Relaxed structures: HgGaAlTe4

In HgGaAlTe4, a fraction x of the Te atoms was replaced by Se. Every composition used one cell of 7 atoms with 4 of these sites, and the atoms and the lattice relaxed.

HgGaAlTe4 (I-4), relaxed in r2SCAN+D3(BJ) (our DFT code):
{"group": "I-4", "cell": {"a": 6.153, "c": 11.861}, "sites": [["Al", "2b", 0, 0, 0.5], ["Ga", "2d", 0, 0.5, 0.75], ["Hg", "2a", 0, 0, 0], ["Te", "8g", 0.2238, 0.247, 0.3619]]}

HgGaAlTe4 (I-4), relaxed in rMS-RPBEl (VASP):
{"group": "I-4", "cell": {"a": 6.266, "c": 12.034}, "sites": [["Al", "2b", 0, 0, 0.5], ["Ga", "2d", 0, 0.5, 0.75], ["Hg", "2a", 0, 0, 0], ["Te", "8g", 0.2298, 0.2432, 0.3645]]}

HgGaAlTe3Se (P1), relaxed in r2SCAN (our DFT code):
7
Lattice="5.8394 -3.022 3.0746 5.8053 3.0573 -2.9732 -5.7872 3.0888 3.0401" pbc="T T T"
Ga 2.872 3.123 0.145
Te 4.244 1.375 1.569
Te -1.574 1.72 1.579
Se 1.569 4.515 1.67
Al 0.108 3.161 3.016
Hg 5.831 3.096 3.141
Te 1.691 1.66 4.494

HgGaAlTe3Se (P1), relaxed in PBEsol (our DFT code):
7
Lattice="5.8082 -2.9713 3.0138 5.7759 2.998 -2.9253 -5.7622 3.0409 2.9949" pbc="T T T"
Se 7.353 1.447 -1.317
Ga 2.858 3.071 0.137
Hg 0.005 5.994 0.086
Te -1.599 1.724 1.49
Te 4.19 1.318 1.586
Al 0.088 3.11 2.964
Te 1.695 1.589 4.387

HgGaAlTe2Se2 (C2), relaxed in r2SCAN+D3(BJ) (our DFT code):
{"group": "C2", "cell": {"a": 8.324, "b": 11.214, "c": 5.963, "beta": 133.4}, "sites": [["Al", "2a", 0, 0.488, 0], ["Ga", "2b", 0, 0.2574, 0.5], ["Hg", "2a", 0, 0.0032, 0], ["Se", "4c", 0.228, 0.3621, 0.991], ["Te", "4c", 0.2127, 0.6386, 0.4634]]}

HgGaAlTe2Se2 (C2), relaxed in rMS-RPBEl (VASP):
{"group": "C2", "cell": {"a": 8.492, "b": 11.46, "c": 6.079, "beta": 133.51}, "sites": [["Al", "2a", 0, 0.4856, 0], ["Ga", "2b", 0, 0.2569, 0.5], ["Hg", "2a", 0, 0.008, 0], ["Se", "4c", 0.2242, 0.3648, 0.981], ["Te", "4c", 0.2175, 0.635, 0.4622]]}

HgGaAlTeSe3 (P1), relaxed in r2SCAN (our DFT code):
7
Lattice="5.609 -3.0076 2.937 5.5162 2.8821 -2.8817 -5.5806 3.0792 2.9534" pbc="T T T"
Ga 2.712 3.017 0.02
Se 7.106 -1.398 1.387
Te 3.962 1.249 1.497
Se -1.463 1.666 1.575
Se 1.479 4.367 1.622
Hg 5.588 -2.996 2.945
Al 0.045 2.96 2.937

HgGaAlSe4 (I-4), relaxed in r2SCAN (our DFT code):
{"group": "I-4", "cell": {"a": 5.805, "c": 10.863}, "sites": [["Al", "2b", 0, 0, 0.5], ["Ga", "2d", 0, 0.5, 0.75], ["Hg", "2a", 0, 0, 0], ["Se", "8g", 0.2258, 0.2336, 0.3628]]}

HgGaAlSe4 (I-4), relaxed in rMS-RPBEl (VASP):
{"group": "I-4", "cell": {"a": 5.862, "c": 11.073}, "sites": [["Al", "2b", 0, 0, 0.5], ["Ga", "2d", 0, 0.5, 0.75], ["Hg", "2a", 0, 0, 0], ["Se", "8g", 0.2293, 0.2313, 0.3651]]}
